Relaxed structures: HfO2

In HfO2, one O atom in 16 (3-fold site) was replaced by Si or Br. All runs used one cell of 24 atoms, in which the atoms and the lattice relaxed.

HfO2 (Pca21), relaxed in r2SCAN+D3(BJ)-ATM:
{"group": "Pca2_1", "cell": {"a": 5.237, "b": 5.023, "c": 5.051}, "sites": [["Hf", "4a", 0.0325, 0.2328, 0.9999], ["O", "4a", 0.1323, 0.4291, 0.3615], ["O", "4a", 0.2331, 0.9604, 0.75]]}

Si substituting for O (3-fold site) in HfO2 (Pca21), 1 in 16, relaxed in HSE06:
24
Lattice="-0.1473 5.1978 5.2313 0.1711 -5.0183 5.0526 5.466 -5.2739 -0.0767" pbc="T T T"
O 1.432 -0.296 1.157
O 4.431 -4.592 1.342
O 3.331 -2.096 1.826
Si 0.129 1.835 2.218
Hf 2.616 -3.909 2.441
Hf 5.396 -6.47 2.47
O 4.066 -5.028 3.748
O 1.394 -0.401 3.832
O 4.874 -7.422 4.256
O 2.18 -2.973 4.318
O 1.969 2.152 4.511
O 4.691 -2.109 4.728
Hf 0.401 -3.854 4.798
Hf 3.03 -6.313 5.005
Hf 0.141 1.357 4.967
Hf 2.812 -1.306 5.174
O 4.21 -4.809 6.274
O 1.454 -0.048 6.361
O 3.33 -2.097 7.055
O 0.624 2.229 7.212
Hf 5.272 -6.037 7.587
Hf 2.688 -4.021 7.639
O 1.32 -0.105 8.9
O 4.072 -4.919 8.965

Si substituting for O (3-fold site) in HfO2 (Pca21), 1 in 16, relaxed in PBEsol:
24
Lattice="-0.1597 5.1462 5.1881 0.1541 -5.0036 5.0449 5.4499 -5.2374 -0.0736" pbc="T T T"
O 1.417 -0.294 1.139
O 4.375 -4.592 1.307
O 3.307 -2.071 1.813
Si 0.083 1.789 2.227
Hf 2.603 -3.884 2.437
Hf 5.366 -6.411 2.454
O 4.049 -5.002 3.73
O 1.394 -0.433 3.813
O 4.851 -7.371 4.268
O 2.183 -2.973 4.324
O 1.962 2.098 4.461
O 4.693 -2.094 4.737
Hf 0.392 -3.841 4.779
Hf 0.129 1.323 4.947
Hf 3.007 -6.293 4.972
Hf 2.816 -1.29 5.154
O 4.169 -4.785 6.24
O 1.413 -0.071 6.321
O 3.28 -2.104 7.038
O 0.603 2.19 7.179
Hf 5.24 -6.016 7.537
Hf 2.647 -4.025 7.598
O 4.045 -4.911 8.908
O 1.31 -0.157 8.852

Si substituting for O (3-fold site) in HfO2 (Pca21), 1 in 16, relaxed in r2SCAN:
24
Lattice="-0.1517 5.184 5.2264 0.1653 -5.0124 5.055 5.4685 -5.2628 -0.0782" pbc="T T T"
O 1.425 -0.305 1.152
O 4.426 -4.581 1.328
O 3.321 -2.084 1.832
Si 0.124 1.838 2.208
Hf 2.621 -3.903 2.441
Hf 5.389 -6.462 2.46
O 4.063 -5.017 3.738
O 1.39 -0.412 3.822
O 4.869 -7.402 4.266
O 2.193 -2.974 4.331
O 1.972 2.132 4.518
Hf 0.399 -3.845 4.789
O 4.704 -2.105 4.757
Hf 3.024 -6.305 4.996
Hf 0.135 1.347 4.955
Hf 2.817 -1.298 5.171
O 4.201 -4.794 6.261
O 1.446 -0.049 6.35
O 3.311 -2.095 7.062
O 0.61 2.207 7.248
Hf 5.273 -6.016 7.57
Hf 2.676 -4.024 7.628
O 1.321 -0.127 8.895
O 4.066 -4.915 8.955

Br substituting for O (3-fold site) in HfO2 (Pca21), 1 in 16, spin-polarized, relaxed in HSE06:
24
Lattice="-0.034 5.308 5.3407 0.1357 -4.9671 5.0008 5.4147 -5.2261 -0.1178" pbc="T T T"
O 4.195 -5.054 1.137
O 1.457 -0.203 1.242
O 3.401 -2.183 1.773
Hf 5.297 -6.408 2.421
Hf 2.597 -3.931 2.41
O 4.038 -4.886 3.704
O 1.313 -0.103 3.881
O 4.81 -7.296 4.246
O 2.055 -2.809 4.344
O 4.645 -2.06 4.484
O 1.994 2.352 4.607
Hf 0.345 -3.88 4.864
Hf 3.028 -6.257 4.976
Hf 0.275 1.394 5.147
Hf 2.89 -1.141 5.245
O 4.216 -4.672 6.27
O 1.472 0.072 6.433
O 3.478 -2.099 7.02
Br 0.664 -2.757 7.135
O 0.713 2.39 7.165
Hf 5.111 -5.847 7.74
Hf 2.803 -3.96 7.655
O 4.131 -4.54 9.046
O 1.349 0.097 9.005

Br substituting for O (3-fold site) in HfO2 (Pca21), 1 in 16, spin-polarized, relaxed in PBEsol:
24
Lattice="-0.0376 5.2626 5.2898 0.1351 -4.9403 4.9686 5.4046 -5.1911 -0.1107" pbc="T T T"
O 4.162 -4.998 1.127
O 1.425 -0.214 1.229
O 3.367 -2.091 1.833
Hf 5.28 -6.368 2.409
Hf 2.613 -3.896 2.386
O 4.069 -4.845 3.68
O 1.316 -0.147 3.84
O 4.804 -7.262 4.243
O 2.075 -2.825 4.32
O 4.667 -2.028 4.458
O 2.012 2.301 4.579
Hf 0.344 -3.897 4.803
Hf 3.038 -6.215 4.944
Hf 0.262 1.365 5.067
Hf 2.882 -1.153 5.194
O 4.174 -4.601 6.21
O 1.443 0.041 6.379
O 3.44 -2.066 6.995
Br 0.611 -2.763 7.088
O 0.69 2.318 7.152
Hf 5.17 -5.76 7.64
Hf 2.769 -3.917 7.587
O 1.416 0.036 8.928
O 4.075 -4.56 8.957

Br substituting for O (3-fold site) in HfO2 (Pca21), 1 in 16, spin-polarized, relaxed in r2SCAN:
24
Lattice="-0.0339 5.3095 5.3467 0.1343 -4.9554 4.9933 5.4156 -5.22 -0.1254" pbc="T T T"
O 4.189 -5.038 1.129
O 1.452 -0.211 1.239
O 3.394 -2.166 1.78
Hf 5.296 -6.404 2.409
Hf 2.602 -3.927 2.393
O 4.043 -4.864 3.696
O 1.314 -0.107 3.878
O 4.812 -7.279 4.244
O 2.063 -2.803 4.347
O 4.652 -2.045 4.481
O 1.999 2.352 4.624
Hf 0.346 -3.871 4.854
Hf 3.026 -6.242 4.963
Hf 0.269 1.392 5.132
Hf 2.888 -1.134 5.24
O 4.213 -4.649 6.256
O 1.466 0.076 6.429
O 3.477 -2.084 7.023
Br 0.663 -2.739 7.128
O 0.707 2.388 7.185
Hf 2.798 -3.949 7.64
Hf 5.117 -5.82 7.725
O 4.128 -4.519 9.034
O 1.357 0.1 9.003

Br substituting for O (3-fold site) in HfO2 (Pca21), 1 in 16, spin-polarized, relaxed in r2SCAN+D3(BJ)-ATM:
24
Lattice="-0.033 5.2967 5.3319 0.1335 -4.9496 4.9857 5.405 -5.2099 -0.1218" pbc="T T T"
O 4.176 -5.024 1.131
O 1.446 -0.211 1.236
O 3.385 -2.156 1.782
Hf 5.287 -6.392 2.408
Hf 2.599 -3.921 2.388
O 4.04 -4.855 3.693
O 1.312 -0.114 3.869
O 4.804 -7.267 4.244
O 2.062 -2.804 4.338
O 4.647 -2.043 4.48
O 2.001 2.337 4.607
Hf 0.346 -3.87 4.846
Hf 3.018 -6.233 4.954
Hf 0.266 1.385 5.116
Hf 2.882 -1.135 5.228
O 4.2 -4.639 6.245
O 1.459 0.069 6.414
O 3.468 -2.079 7.015
Br 0.657 -2.739 7.116
O 0.706 2.377 7.168
Hf 2.791 -3.941 7.63
Hf 5.11 -5.81 7.705
O 4.118 -4.518 9.019
O 1.36 0.087 8.982
